Relaxed structures: WMo3ReS10

Sheets with different numbers of layers were taken from layered WMo3ReS10, stacked as in the bulk. Each sheet stands free in vacuum, and its atoms and in-plane lattice relaxed.

WMo3ReS10 (Cm), relaxed in rVV10:
{"group": "Cm", "cell": {"a": 12.457, "b": 3.232, "c": 14.374, "beta": 106.87}, "sites": [["Mo", "2a", 0, 0, 0.0002], ["Mo", "2a", 0.2989, 0.5, 0.5994], ["Mo", "2a", 0.3993, 0, 0.7993], ["Re", "2a", 0.1994, 0, 0.3996], ["S", "2a", 0.0482, 0.5, 0.3516], ["S", "2a", 0.0855, 0.5, 0.9162], ["S", "2a", 0.1465, 0, 0.5487], ["S", "2a", 0.1867, 0, 0.1175], ["S", "2a", 0.2467, 0.5, 0.7497], ["S", "2a", 0.2862, 0.5, 0.3184], ["S", "2a", 0.3475, 0, 0.9502], ["S", "2a", 0.3842, 0, 0.5152], ["S", "2a", 0.4477, 0.5, 0.1515], ["S", "2a", 0.485, 0.5, 0.7156], ["W", "2a", 0.1003, 0.5, 0.2009]]}

WMo3ReS10 (Cm), relaxed in r2SCAN+D3(BJ)-ATM:
{"group": "Cm", "cell": {"a": 12.492, "b": 3.206, "c": 14.253, "beta": 107.4}, "sites": [["Mo", "2a", 0.2988, 0.5, 0.5991], ["Mo", "2a", 0.3995, 0, 0.7997], ["Mo", "2a", 0.4999, 0.5, 0.0001], ["Re", "2a", 0.1995, 0, 0.3998], ["S", "2a", 0.0523, 0.5, 0.3511], ["S", "2a", 0.0832, 0.5, 0.9168], ["S", "2a", 0.1491, 0, 0.5481], ["S", "2a", 0.1841, 0, 0.1179], ["S", "2a", 0.2495, 0.5, 0.7493], ["S", "2a", 0.2823, 0.5, 0.3193], ["S", "2a", 0.3499, 0, 0.9498], ["S", "2a", 0.3815, 0, 0.5157], ["S", "2a", 0.45, 0.5, 0.1508], ["S", "2a", 0.4824, 0.5, 0.7163], ["W", "2a", 0.1, 0.5, 0.2002]]}

A sheet of WMo3ReS10 (Cm), 1 layer, relaxed in r2SCAN+D3(BJ):
15
Lattice="13.8485 -0.0097 0 -0.3712 3.1944 0 0 0 16.1546" pbc="T T F"
S 3.647 0.424 6.536
S 0.725 1.703 6.531
S 6.21 2.34 6.544
S 11.646 2.972 6.527
S 9.084 1.056 6.572
Mo 0.002 0 8.074
Mo 5.474 0.636 8.074
W 10.937 1.271 8.074
Mo 2.549 1.915 8.074
Re 8.015 2.55 8.074
S 3.647 0.424 9.613
S 9.084 1.056 9.577
S 0.725 1.703 9.617
S 6.21 2.34 9.605
S 11.646 2.972 9.622

A sheet of WMo3ReS10 (Cm), 1 layer, relaxed in rVV10:
15
Lattice="14.0399 -0.0054 0 -0.3753 3.2298 0 0 0 16.1546" pbc="T T F"
S 3.696 0.429 6.511
S 9.215 1.071 6.541
S 0.737 1.722 6.509
S 6.293 2.368 6.521
S 11.81 3.009 6.503
Mo 0.002 0 8.074
Mo 5.544 0.644 8.075
W 11.091 1.289 8.074
Mo 2.586 1.937 8.075
Re 8.124 2.581 8.074
S 3.696 0.429 9.638
S 9.215 1.071 9.608
S 0.737 1.722 9.64
S 6.293 2.368 9.628
S 11.81 3.009 9.646

A sheet of WMo3ReS10 (Cm), 1 layer, relaxed in r2SCAN+D3(BJ)-ATM:
15
Lattice="13.8523 -0.0103 0 -0.3714 3.1964 0 0 0 16.1546" pbc="T T F"
S 3.649 0.424 6.537
S 0.725 1.704 6.532
S 6.212 2.341 6.545
S 11.649 2.973 6.528
S 9.086 1.056 6.574
Mo 0.002 0 8.074
Mo 5.476 0.636 8.074
W 10.94 1.271 8.074
Mo 2.549 1.916 8.074
Re 8.018 2.551 8.074
S 3.649 0.424 9.612
S 9.086 1.056 9.575
S 0.725 1.704 9.617
S 6.212 2.341 9.604
S 11.649 2.973 9.621

A sheet of WMo3ReS10 (Cm), 2 layers, relaxed in r2SCAN+D3(BJ):
30
Lattice="13.8328 -0.008 0 -0.3704 3.1875 0 0 0 22.3142" pbc="T T F"
S 3.641 0.423 6.55
S 0.72 1.699 6.546
S 11.626 2.966 6.543
S 9.069 1.054 6.583
S 6.201 2.336 6.558
Mo 5.465 0.635 8.09
W 10.915 1.268 8.093
Mo 2.544 1.911 8.091
Re 8.003 2.545 8.093
Mo 13.458 3.179 8.091
S 3.641 0.423 9.631
S 9.069 1.054 9.607
S 0.721 1.699 9.634
S 6.197 2.335 9.624
S 11.628 2.966 9.639
S 0.008 0.001 12.678
S 5.489 0.638 12.68
S 10.918 1.269 12.673
S 2.558 1.913 12.677
S 7.994 2.544 12.701
Mo 1.833 0.213 14.218
Re 7.295 0.848 14.213
Mo 12.748 1.481 14.222
Mo 4.385 2.125 14.213
W 9.835 2.758 14.218
S 5.491 0.638 15.745
S 7.986 2.543 15.725
S 0.011 0.001 15.766
S 10.915 1.268 15.769
S 2.563 1.913 15.757

A sheet of WMo3ReS10 (Cm), 2 layers, relaxed in rVV10:
30
Lattice="14.0158 -0.0022 0 -0.3739 3.218 0 0 0 22.3142" pbc="T T F"
S 3.693 0.429 6.501
S 9.196 1.069 6.519
S 0.735 1.716 6.503
S 6.288 2.361 6.512
S 11.781 3 6.499
Mo 5.537 0.643 8.069
W 11.054 1.284 8.074
Mo 2.586 1.931 8.07
Re 8.119 2.574 8.072
Mo 13.639 3.215 8.071
S 3.695 0.429 9.64
S 9.198 1.069 9.638
S 0.736 1.716 9.64
S 6.283 2.361 9.633
S 11.784 3 9.647
S 0.006 0.001 12.673
S 5.557 0.646 12.672
S 11.058 1.285 12.664
S 2.59 1.932 12.669
S 8.103 2.572 12.672
Mo 1.856 0.216 14.238
Re 7.393 0.859 14.235
Mo 12.911 1.5 14.242
Mo 4.436 2.146 14.234
W 9.955 2.787 14.236
S 0.008 0.001 15.81
S 5.561 0.646 15.791
S 11.053 1.284 15.813
S 2.593 1.932 15.805
S 8.093 2.571 15.786

A sheet of WMo3ReS10 (Cm), 2 layers, relaxed in r2SCAN+D3(BJ)-ATM:
30
Lattice="13.8464 -0.0092 0 -0.371 3.1929 0 0 0 22.3142" pbc="T T F"
S 3.643 0.423 6.521
S 0.718 1.701 6.517
S 6.205 2.339 6.529
S 11.635 2.97 6.514
S 9.075 1.054 6.557
Mo 5.471 0.636 8.059
W 10.925 1.269 8.062
Mo 2.543 1.913 8.06
Re 8.007 2.548 8.063
Mo 13.47 3.183 8.06
S 3.643 0.423 9.598
S 9.075 1.054 9.572
S 0.719 1.702 9.602
S 6.201 2.338 9.593
S 11.638 2.97 9.608
S 0.01 0.001 12.709
S 5.496 0.639 12.711
S 10.93 1.27 12.704
S 2.563 1.916 12.709
S 8.002 2.548 12.736
Mo 1.836 0.213 14.248
Re 7.303 0.849 14.244
Mo 4.393 2.128 14.244
W 9.847 2.762 14.249
Mo 12.763 1.483 14.252
S 0.013 0.001 15.795
S 5.498 0.639 15.775
S 10.928 1.27 15.798
S 2.567 1.916 15.786
S 7.995 2.547 15.752
